Relaxed structures: GeSi3

In GeSi3, every Ge atom was replaced by C or Sn. Each began in the structure of GeSi3, and the atoms and the lattice relaxed within its symmetry.

GeSi3 (Cm), relaxed in r2SCAN (our DFT code):
{"group": "Cm", "cell": {"a": 12.883, "b": 3.885, "c": 6.727, "beta": 100.02}, "sites": [["Ge", "2a", 0.188, 0, 0.0638], ["Ge", "2a", 0.4372, 0, 0.8111], ["Si", "2a", 0.1238, 0, 0.3788], ["Si", "2a", 0.1262, 0.5, 0.8714], ["Si", "2a", 0.187, 0.5, 0.5612], ["Si", "2a", 0.3729, 0.5, 0.6204], ["Si", "2a", 0.3771, 0, 0.1295], ["Si", "2a", 0.4378, 0.5, 0.3138]]}

GeSi3 (Cm), relaxed in PBEsol (our DFT code):
{"group": "Cm", "cell": {"a": 12.865, "b": 3.88, "c": 6.717, "beta": 100.02}, "sites": [["Ge", "2a", 0.188, 0, 0.064], ["Ge", "2a", 0.4372, 0, 0.811], ["Si", "2a", 0.1237, 0, 0.379], ["Si", "2a", 0.1263, 0.5, 0.8712], ["Si", "2a", 0.187, 0.5, 0.5611], ["Si", "2a", 0.3727, 0.5, 0.6201], ["Si", "2a", 0.3773, 0, 0.1297], ["Si", "2a", 0.4378, 0.5, 0.3139]]}

GeSi3 (Cm), relaxed in HISS (our DFT code):
{"group": "Cm", "cell": {"a": 12.829, "b": 3.869, "c": 6.699, "beta": 100.02}, "sites": [["Ge", "2a", 0.188, 0, 0.0638], ["Ge", "2a", 0.4372, 0, 0.8111], ["Si", "2a", 0.1239, 0, 0.3787], ["Si", "2a", 0.1261, 0.5, 0.8716], ["Si", "2a", 0.187, 0.5, 0.5613], ["Si", "2a", 0.3729, 0.5, 0.6205], ["Si", "2a", 0.3771, 0, 0.1293], ["Si", "2a", 0.4378, 0.5, 0.3137]]}

GeSi3 (Cm), relaxed in HSE06 (our DFT code):
{"group": "Cm", "cell": {"a": 12.884, "b": 3.885, "c": 6.728, "beta": 100.02}, "sites": [["Ge", "2a", 0.188, 0, 0.064], ["Ge", "2a", 0.4371, 0, 0.811], ["Si", "2a", 0.1237, 0, 0.3791], ["Si", "2a", 0.1263, 0.5, 0.8712], ["Si", "2a", 0.187, 0.5, 0.5611], ["Si", "2a", 0.3727, 0.5, 0.62], ["Si", "2a", 0.3773, 0, 0.1298], ["Si", "2a", 0.4379, 0.5, 0.3139]]}

GeSi3 (Cm), relaxed in LDA (SIESTA):
{"group": "Cm", "cell": {"a": 12.824, "b": 3.867, "c": 6.696, "beta": 100.02}, "sites": [["Ge", "2a", 0.188, 0, 0.064], ["Ge", "2a", 0.4371, 0, 0.8111], ["Si", "2a", 0.1238, 0, 0.3791], ["Si", "2a", 0.1263, 0.5, 0.871], ["Si", "2a", 0.187, 0.5, 0.561], ["Si", "2a", 0.3727, 0.5, 0.6201], ["Si", "2a", 0.3773, 0, 0.1299], ["Si", "2a", 0.4379, 0.5, 0.3139]]}

CSi3 (Cm), relaxed in r2SCAN (our DFT code):
{"group": "Cm", "cell": {"a": 11.35, "b": 3.407, "c": 6.102, "beta": 99.88}, "sites": [["C", "2a", 0.0578, 0.5, 0.158], ["C", "2a", 0.3186, 0.5, 0.9641], ["Si", "2a", 0.066, 0, 0.6824], ["Si", "2a", 0.1044, 0, 0.3184], ["Si", "2a", 0.1452, 0.5, 0.9106], ["Si", "2a", 0.3082, 0, 0.4347], ["Si", "2a", 0.3635, 0.5, 0.6773], ["Si", "2a", 0.3863, 0, 0.1045]]}

CSi3 (Cm), relaxed in PBEsol (our DFT code):
{"group": "Cm", "cell": {"a": 11.309, "b": 3.368, "c": 6.124, "beta": 99.79}, "sites": [["C", "2a", 0.0576, 0.5, 0.1564], ["C", "2a", 0.3187, 0.5, 0.9667], ["Si", "2a", 0.066, 0, 0.6786], ["Si", "2a", 0.1037, 0, 0.3152], ["Si", "2a", 0.1459, 0.5, 0.9126], ["Si", "2a", 0.3084, 0, 0.4345], ["Si", "2a", 0.3634, 0.5, 0.6814], ["Si", "2a", 0.3863, 0, 0.1045]]}

CSi3 (Cm), relaxed in HISS (our DFT code):
{"group": "Cm", "cell": {"a": 11.284, "b": 3.402, "c": 6.058, "beta": 99.87}, "sites": [["C", "2a", 0.0578, 0.5, 0.158], ["C", "2a", 0.3187, 0.5, 0.964], ["Si", "2a", 0.0664, 0, 0.6842], ["Si", "2a", 0.1043, 0, 0.3183], ["Si", "2a", 0.145, 0.5, 0.9098], ["Si", "2a", 0.3084, 0, 0.4353], ["Si", "2a", 0.3631, 0.5, 0.6764], ["Si", "2a", 0.3863, 0, 0.104]]}

CSi3 (Cm), relaxed in HSE06 (our DFT code):
{"group": "Cm", "cell": {"a": 11.319, "b": 3.41, "c": 6.083, "beta": 99.86}, "sites": [["C", "2a", 0.0577, 0.5, 0.1575], ["C", "2a", 0.3187, 0.5, 0.965], ["Si", "2a", 0.0664, 0, 0.683], ["Si", "2a", 0.1041, 0, 0.3174], ["Si", "2a", 0.1452, 0.5, 0.91], ["Si", "2a", 0.3084, 0, 0.4354], ["Si", "2a", 0.3631, 0.5, 0.6774], ["Si", "2a", 0.3863, 0, 0.1043]]}

CSi3 (Cm), relaxed in LDA (SIESTA):
{"group": "Cm", "cell": {"a": 11.271, "b": 3.355, "c": 6.115, "beta": 99.73}, "sites": [["C", "2a", 0.0578, 0.5, 0.1572], ["C", "2a", 0.3186, 0.5, 0.9661], ["Si", "2a", 0.0658, 0, 0.6789], ["Si", "2a", 0.1042, 0, 0.3165], ["Si", "2a", 0.1454, 0.5, 0.9125], ["Si", "2a", 0.3088, 0, 0.4342], ["Si", "2a", 0.3633, 0.5, 0.6805], ["Si", "2a", 0.3861, 0, 0.1041]]}

SnSi3 (Cm), relaxed in HISS (our DFT code):
{"group": "Cm", "cell": {"a": 13.312, "b": 4.017, "c": 6.987, "beta": 99.83}, "sites": [["Si", "2a", 0.0606, 0, 0.6795], ["Si", "2a", 0.1141, 0.5, 0.8526], ["Si", "2a", 0.1356, 0, 0.3974], ["Si", "2a", 0.3154, 0, 0.4449], ["Si", "2a", 0.3692, 0, 0.1433], ["Si", "2a", 0.3806, 0.5, 0.6079], ["Sn", "2a", 0.0646, 0.5, 0.1935], ["Sn", "2a", 0.3099, 0.5, 0.9307]]}

SnSi3 (Cm), relaxed in LDA (SIESTA):
{"group": "Cm", "cell": {"a": 13.3, "b": 4.015, "c": 6.974, "beta": 99.85}, "sites": [["Si", "2a", 0.0605, 0, 0.6794], ["Si", "2a", 0.1138, 0.5, 0.8517], ["Si", "2a", 0.136, 0, 0.398], ["Si", "2a", 0.3154, 0, 0.4459], ["Si", "2a", 0.3691, 0, 0.144], ["Si", "2a", 0.3808, 0.5, 0.6074], ["Sn", "2a", 0.0647, 0.5, 0.1935], ["Sn", "2a", 0.3098, 0.5, 0.9302]]}

SnSi3 (Cm), held on the lattice of GeSi3, relaxed in r2SCAN (our DFT code):
{"group": "Cm", "cell": {"a": 12.882, "b": 3.886, "c": 6.726, "beta": 100.03}, "sites": [["Si", "2a", 0.1185, 0, 0.395], ["Si", "2a", 0.1315, 0.5, 0.8565], ["Si", "2a", 0.1844, 0.5, 0.5534], ["Si", "2a", 0.3632, 0.5, 0.5997], ["Si", "2a", 0.387, 0, 0.148], ["Si", "2a", 0.4393, 0.5, 0.319], ["Sn", "2a", 0.1904, 0, 0.0729], ["Sn", "2a", 0.4356, 0, 0.8057]]}

SnSi3 (Cm), held on the lattice of GeSi3, relaxed in PBEsol (our DFT code):
{"group": "Cm", "cell": {"a": 12.863, "b": 3.881, "c": 6.715, "beta": 100.04}, "sites": [["Si", "2a", 0.1182, 0, 0.3973], ["Si", "2a", 0.1319, 0.5, 0.8583], ["Si", "2a", 0.1843, 0.5, 0.5544], ["Si", "2a", 0.363, 0.5, 0.5976], ["Si", "2a", 0.3872, 0, 0.1461], ["Si", "2a", 0.4392, 0.5, 0.3171], ["Sn", "2a", 0.1904, 0, 0.0757], ["Sn", "2a", 0.4358, 0, 0.8035]]}

SnSi3 (Cm), held on the lattice of GeSi3, relaxed in HISS (our DFT code):
{"group": "Cm", "cell": {"a": 12.828, "b": 3.87, "c": 6.698, "beta": 100.03}, "sites": [["Si", "2a", 0.1187, 0, 0.3943], ["Si", "2a", 0.1314, 0.5, 0.8571], ["Si", "2a", 0.1844, 0.5, 0.5537], ["Si", "2a", 0.3636, 0.5, 0.6005], ["Si", "2a", 0.3866, 0, 0.1473], ["Si", "2a", 0.4393, 0.5, 0.3189], ["Sn", "2a", 0.1903, 0, 0.0725], ["Sn", "2a", 0.4357, 0, 0.8058]]}

SnSi3 (Cm), held on the lattice of GeSi3, relaxed in HSE06 (our DFT code):
{"group": "Cm", "cell": {"a": 12.883, "b": 3.887, "c": 6.727, "beta": 100.03}, "sites": [["Si", "2a", 0.1185, 0, 0.3952], ["Si", "2a", 0.1316, 0.5, 0.8571], ["Si", "2a", 0.1843, 0.5, 0.5537], ["Si", "2a", 0.3633, 0.5, 0.5996], ["Si", "2a", 0.3869, 0, 0.1474], ["Si", "2a", 0.4393, 0.5, 0.3187], ["Sn", "2a", 0.1904, 0, 0.0733], ["Sn", "2a", 0.4357, 0, 0.8052]]}

SnSi3 (Cm), held on the lattice of GeSi3, relaxed in LDA (SIESTA):
{"group": "Cm", "cell": {"a": 12.823, "b": 3.869, "c": 6.693, "beta": 100.05}, "sites": [["Si", "2a", 0.1184, 0, 0.3958], ["Si", "2a", 0.1318, 0.5, 0.857], ["Si", "2a", 0.1844, 0.5, 0.5531], ["Si", "2a", 0.3634, 0.5, 0.5993], ["Si", "2a", 0.3868, 0, 0.1474], ["Si", "2a", 0.4392, 0.5, 0.3182], ["Sn", "2a", 0.1903, 0, 0.0739], ["Sn", "2a", 0.4358, 0, 0.8053]]}
